Relaxed structures: HfV3O8

In HfV3O8, one V atom in 9 (site 1 of 3) was replaced by Fe, In or Bi. All runs used one cell of 36 atoms, in which the atoms and the lattice relaxed.

HfV3O8 (Pmmm), spin-polarized, relaxed in r2SCAN:
{"group": "Pmmm", "cell": {"a": 3.051, "b": 6.409, "c": 6.455}, "sites": [["Hf", "1d", 0.5, 0, 0.5], ["O", "2m", 0, 0.3012, 0], ["O", "2n", 0, 0.2118, 0.5], ["O", "2s", 0.5, 0, 0.1856], ["O", "2t", 0.5, 0.5, 0.3002], ["V", "1a", 0, 0, 0], ["V", "1f", 0.5, 0.5, 0], ["V", "1g", 0, 0.5, 0.5]]}

Fe substituting for V (site 1 of 3) in HfV3O8 (Pmmm), 1 in 9, spin-polarized, relaxed in r2SCAN:
{"group": "Pmmm", "cell": {"a": 6.432, "b": 6.468, "c": 9.12}, "sites": [["Fe", "1a", 0, 0, 0], ["Hf", "1g", 0, 0.5, 0.5], ["Hf", "2r", 0, 0.5, 0.1672], ["O", "2i", 0.3111, 0, 0], ["O", "2k", 0.2104, 0.5, 0], ["O", "2n", 0, 0.184, 0.5], ["O", "2p", 0.5, 0.299, 0.5], ["O", "4u", 0, 0.1874, 0.1757], ["O", "4v", 0.5, 0.3011, 0.1676], ["O", "4w", 0.301, 0, 0.3342], ["O", "4x", 0.2125, 0.5, 0.3343], ["V", "1d", 0.5, 0, 0.5], ["V", "1f", 0.5, 0.5, 0], ["V", "2q", 0, 0, 0.3315], ["V", "2s", 0.5, 0, 0.1652], ["V", "2t", 0.5, 0.5, 0.3332]]}

Fe substituting for V (site 1 of 3) in HfV3O8 (Pmmm), 1 in 9, spin-polarized, relaxed in PBEsol:
{"group": "Pmmm", "cell": {"a": 6.514, "b": 6.528, "c": 8.851}, "sites": [["Fe", "1a", 0, 0, 0], ["Hf", "1g", 0, 0.5, 0.5], ["Hf", "2r", 0, 0.5, 0.1671], ["O", "2i", 0.3116, 0, 0], ["O", "2k", 0.2101, 0.5, 0], ["O", "2n", 0, 0.1835, 0.5], ["O", "2p", 0.5, 0.3014, 0.5], ["O", "4u", 0, 0.188, 0.1801], ["O", "4v", 0.5, 0.3038, 0.1677], ["O", "4w", 0.304, 0, 0.3332], ["O", "4x", 0.2126, 0.5, 0.3346], ["V", "1d", 0.5, 0, 0.5], ["V", "1f", 0.5, 0.5, 0], ["V", "2q", 0, 0, 0.3315], ["V", "2s", 0.5, 0, 0.1667], ["V", "2t", 0.5, 0.5, 0.3342]]}

In substituting for V (site 1 of 3) in HfV3O8 (Pmmm), 1 in 9, spin-polarized, relaxed in r2SCAN:
{"group": "Pmmm", "cell": {"a": 6.479, "b": 6.511, "c": 9.165}, "sites": [["Hf", "1g", 0, 0.5, 0.5], ["Hf", "2r", 0, 0.5, 0.1687], ["In", "1a", 0, 0, 0], ["O", "2i", 0.319, 0, 0], ["O", "2k", 0.2063, 0.5, 0], ["O", "2n", 0, 0.1841, 0.5], ["O", "2p", 0.5, 0.3016, 0.5], ["O", "4u", 0, 0.1923, 0.1934], ["O", "4v", 0.5, 0.3026, 0.1669], ["O", "4w", 0.3038, 0, 0.3369], ["O", "4x", 0.2126, 0.5, 0.3359], ["V", "1d", 0.5, 0, 0.5], ["V", "1f", 0.5, 0.5, 0], ["V", "2q", 0, 0, 0.3376], ["V", "2s", 0.5, 0, 0.1683], ["V", "2t", 0.5, 0.5, 0.3342]]}

In substituting for V (site 1 of 3) in HfV3O8 (Pmmm), 1 in 9, spin-polarized, relaxed in PBEsol:
{"group": "Pmmm", "cell": {"a": 6.541, "b": 6.56, "c": 8.95}, "sites": [["Hf", "1g", 0, 0.5, 0.5], ["Hf", "2r", 0, 0.5, 0.1682], ["In", "1a", 0, 0, 0], ["O", "2i", 0.3239, 0, 0], ["O", "2k", 0.2078, 0.5, 0], ["O", "2n", 0, 0.1849, 0.5], ["O", "2p", 0.5, 0.3009, 0.5], ["O", "4u", 0, 0.1936, 0.1924], ["O", "4v", 0.5, 0.306, 0.1693], ["O", "4w", 0.304, 0, 0.3356], ["O", "4x", 0.213, 0.5, 0.3363], ["V", "1d", 0.5, 0, 0.5], ["V", "1f", 0.5, 0.5, 0], ["V", "2q", 0, 0, 0.3382], ["V", "2s", 0.5, 0, 0.1722], ["V", "2t", 0.5, 0.5, 0.3357]]}

Bi substituting for V (site 1 of 3) in HfV3O8 (Pmmm), 1 in 9, spin-polarized, relaxed in r2SCAN:
{"group": "Pmmm", "cell": {"a": 6.538, "b": 6.542, "c": 9.213}, "sites": [["Bi", "1a", 0, 0, 0], ["Hf", "1d", 0.5, 0, 0.5], ["Hf", "2s", 0.5, 0, 0.1696], ["O", "2j", 0.1841, 0, 0.5], ["O", "2l", 0.2972, 0.5, 0.5], ["O", "2m", 0, 0.3307, 0], ["O", "2o", 0.5, 0.2034, 0], ["O", "4u", 0, 0.3047, 0.3314], ["O", "4v", 0.5, 0.2132, 0.3371], ["O", "4w", 0.1962, 0, 0.2012], ["O", "4x", 0.3048, 0.5, 0.1668], ["V", "1f", 0.5, 0.5, 0], ["V", "1g", 0, 0.5, 0.5], ["V", "2q", 0, 0, 0.3413], ["V", "2r", 0, 0.5, 0.1727], ["V", "2t", 0.5, 0.5, 0.3328]]}

Bi substituting for V (site 1 of 3) in HfV3O8 (Pmmm), 1 in 9, spin-polarized, relaxed in PBEsol:
{"group": "Pmmm", "cell": {"a": 6.573, "b": 6.584, "c": 9.043}, "sites": [["Bi", "1a", 0, 0, 0], ["Hf", "1d", 0.5, 0, 0.5], ["Hf", "2s", 0.5, 0, 0.1694], ["O", "2j", 0.1847, 0, 0.5], ["O", "2l", 0.3007, 0.5, 0.5], ["O", "2m", 0, 0.3327, 0], ["O", "2o", 0.5, 0.2041, 0], ["O", "4u", 0, 0.3041, 0.335], ["O", "4v", 0.5, 0.2123, 0.3369], ["O", "4w", 0.1962, 0, 0.2022], ["O", "4x", 0.3073, 0.5, 0.1688], ["V", "1f", 0.5, 0.5, 0], ["V", "1g", 0, 0.5, 0.5], ["V", "2q", 0, 0, 0.3421], ["V", "2r", 0, 0.5, 0.1749], ["V", "2t", 0.5, 0.5, 0.3368]]}
